Relaxed structures: HfTi2N3

The amount of Se in HfTi2N3 was varied, by putting it in place of one N atom (next to 3 Hf and 3 Ti) in cells of 24 and 12 atoms. In each cell the atoms and the lattice relaxed.

Se substituting for N (next to 3 Hf and 3 Ti) in HfTi2N3 (P-3m1), 8.33% Se, relaxed in PBEsol (VASP):
{"group": "P3m1", "cell": {"a": 6.24, "c": 7.563}, "sites": [["Hf", "1c", "2/3", "1/3", 0.5002], ["Hf", "3d", 0.1762, 0.3524, 0.482], ["N", "1b", "1/3", "2/3", 0.3085], ["N", "1c", "2/3", "1/3", 0.0262], ["N", "3d", 0.1675, 0.3351, 0.9989], ["N", "3d", 0.3307, 0.1653, 0.3229], ["N", "3d", 0.5011, 0.0022, 0.6727], ["Se", "1a", 0, 0, 0.6954], ["Ti", "1a", 0, 0, 0.1541], ["Ti", "1b", "1/3", "2/3", 0.8409], ["Ti", "3d", 0.0018, 0.5009, 0.1594], ["Ti", "3d", 0.378, 0.189, 0.8556]]}

Se substituting for N (next to 3 Hf and 3 Ti) in HfTi2N3 (P-3m1), 16.7% Se, relaxed in PBEsol (VASP):
12
Lattice="3.1087 0 0 -1.5544 2.6922 0 0 0 15.9818" pbc="T T T"
Ti 1.554 0.897 0.979
N 0 1.795 2.135
Hf 0 0 3.385
Se 1.554 0.897 5.441
Ti 0 1.795 7.379
N 0 0 8.396
Ti 1.554 0.897 9.554
N 0 1.795 10.808
Hf 0 0 12.094
N 1.554 0.897 13.376
Ti 0 1.795 14.577
N 0 0 15.757
